Relaxed structures: TaNbP2

Biaxial strain was applied to TaNbP2 in the (001) plane. Positive strain is tensile. Indices refer to the conventional cell of the ordered crystal (Pc). On the tetragonal axes of the simpler crystal in which Nb and Ta aren't told apart, (001) is of the type {001}. The atoms and the rest of the lattice relaxed, so that the only stress is the imposed one.

TaNbP2 (Pc), -0.75% biaxial strain in the (001) plane, relaxed in PBEsol (GPAW):
{"group": "Pc", "cell": {"a": 4.655, "b": 4.655, "c": 6.141, "beta": 112.27}, "sites": [["Nb", "2a", 0.4971, 0.1252, 0.4975], ["P", "2a", 0.0807, 0.1248, 0.6645], ["P", "2a", 0.582, 0.3748, 0.1645], ["Ta", "2a", 0.9991, 0.3752, 0.9984]]}

TaNbP2 (Pc), +0.75% biaxial strain in the (001) plane, relaxed in PBEsol (GPAW):
{"group": "Pc", "cell": {"a": 4.725, "b": 4.726, "c": 6.087, "beta": 112.84}, "sites": [["Nb", "2a", 0.4977, 0.1252, 0.4988], ["P", "2a", 0.0799, 0.1248, 0.6631], ["P", "2a", 0.5815, 0.3749, 0.1631], ["Ta", "2a", 0.9999, 0.3753, 0.9998]]}

TaNbP2 (Pc), +1.5% biaxial strain in the (001) plane, other dimensions held, relaxed in PBEsol (GPAW):
{"group": "Pc", "cell": {"a": 4.761, "b": 4.761, "c": 6.127, "beta": 112.86}, "sites": [["Nb", "2a", 0.4975, 0.1252, 0.4986], ["P", "2a", 0.0799, 0.1249, 0.6632], ["P", "2a", 0.5816, 0.3749, 0.1632], ["Ta", "2a", 0.9999, 0.3753, 0.9998]]}
